Relaxed structures: HfZrSi2O8

Hydrostatic pressure was applied to HfZrSi2O8. The atoms and the lattice relaxed at each pressure.

HfZrSi2O8 (I-4m2), relaxed in WC (SIESTA):
{"group": "I-4m2", "cell": {"a": 6.589, "c": 5.986}, "sites": [["Hf", "2d", 0, 0.5, 0.75], ["O", "8i", 0, 0.1859, 0.6818], ["O", "8i", 0, 0.316, 0.0662], ["Si", "2b", 0, 0, 0.5], ["Si", "2c", 0, 0.5, 0.25], ["Zr", "2a", 0, 0, 0]]}

HfZrSi2O8 (I-4m2), at 5 GPa, relaxed in PBEsol (ABINIT):
{"group": "I-4m2", "cell": {"a": 6.531, "c": 5.933}, "sites": [["Hf", "2d", 0, 0.5, 0.75], ["O", "8i", 0, 0.1863, 0.6802], ["O", "8i", 0, 0.3155, 0.0679], ["Si", "2b", 0, 0, 0.5], ["Si", "2c", 0, 0.5, 0.25], ["Zr", "2a", 0, 0, 0]]}

HfZrSi2O8 (I-4m2), at 5 GPa, relaxed in WC (SIESTA):
{"group": "I-4m2", "cell": {"a": 6.538, "c": 5.956}, "sites": [["Hf", "2d", 0, 0.5, 0.75], ["O", "8i", 0, 0.1865, 0.6816], ["O", "8i", 0, 0.3154, 0.0664], ["Si", "2b", 0, 0, 0.5], ["Si", "2c", 0, 0.5, 0.25], ["Zr", "2a", 0, 0, 0]]}

HfZrSi2O8 (I-4m2), at 10 GPa, relaxed in PBEsol (ABINIT):
{"group": "I-4m2", "cell": {"a": 6.484, "c": 5.904}, "sites": [["Hf", "2d", 0, 0.5, 0.75], ["O", "8i", 0, 0.1869, 0.68], ["O", "8i", 0, 0.3149, 0.0681], ["Si", "2b", 0, 0, 0.5], ["Si", "2c", 0, 0.5, 0.25], ["Zr", "2a", 0, 0, 0]]}

HfZrSi2O8 (I-4m2), at 10 GPa, relaxed in WC (SIESTA):
{"group": "I-4m2", "cell": {"a": 6.492, "c": 5.926}, "sites": [["Hf", "2d", 0, 0.5, 0.75], ["O", "8i", 0, 0.187, 0.6814], ["O", "8i", 0, 0.3148, 0.0666], ["Si", "2b", 0, 0, 0.5], ["Si", "2c", 0, 0.5, 0.25], ["Zr", "2a", 0, 0, 0]]}

HfZrSi2O8 (I-4m2), at 15 GPa, relaxed in PBEsol (ABINIT):
{"group": "I-4m2", "cell": {"a": 6.442, "c": 5.876}, "sites": [["Hf", "2d", 0, 0.5, 0.75], ["O", "8i", 0, 0.1875, 0.6799], ["O", "8i", 0, 0.3144, 0.0682], ["Si", "2b", 0, 0, 0.5], ["Si", "2c", 0, 0.5, 0.25], ["Zr", "2a", 0, 0, 0]]}

HfZrSi2O8 (I-4m2), at 15 GPa, relaxed in WC (SIESTA):
{"group": "I-4m2", "cell": {"a": 6.451, "c": 5.898}, "sites": [["Hf", "2d", 0, 0.5, 0.75], ["O", "8i", 0, 0.1875, 0.6812], ["O", "8i", 0, 0.3144, 0.0668], ["Si", "2b", 0, 0, 0.5], ["Si", "2c", 0, 0.5, 0.25], ["Zr", "2a", 0, 0, 0]]}

HfZrSi2O8 (I-4m2), at 20 GPa, relaxed in PBEsol (ABINIT):
{"group": "I-4m2", "cell": {"a": 6.403, "c": 5.85}, "sites": [["Hf", "2d", 0, 0.5, 0.75], ["O", "8i", 0, 0.1879, 0.6798], ["O", "8i", 0, 0.3139, 0.0683], ["Si", "2b", 0, 0, 0.5], ["Si", "2c", 0, 0.5, 0.25], ["Zr", "2a", 0, 0, 0]]}

HfZrSi2O8 (I-4m2), at 20 GPa, relaxed in PBE (GPAW):
{"group": "I-4m2", "cell": {"a": 6.472, "c": 5.915}, "sites": [["Hf", "2d", 0, 0.5, 0.75], ["O", "8i", 0, 0.1871, 0.6809], ["O", "8i", 0, 0.3132, 0.0685], ["Si", "2b", 0, 0, 0.5], ["Si", "2c", 0, 0.5, 0.25], ["Zr", "2a", 0, 0, 0]]}

HfZrSi2O8 (I-4m2), at 20 GPa, relaxed in WC (SIESTA):
{"group": "I-4m2", "cell": {"a": 6.413, "c": 5.869}, "sites": [["Hf", "2d", 0, 0.5, 0.75], ["O", "8i", 0, 0.1879, 0.6811], ["O", "8i", 0, 0.314, 0.0669], ["Si", "2b", 0, 0, 0.5], ["Si", "2c", 0, 0.5, 0.25], ["Zr", "2a", 0, 0, 0]]}
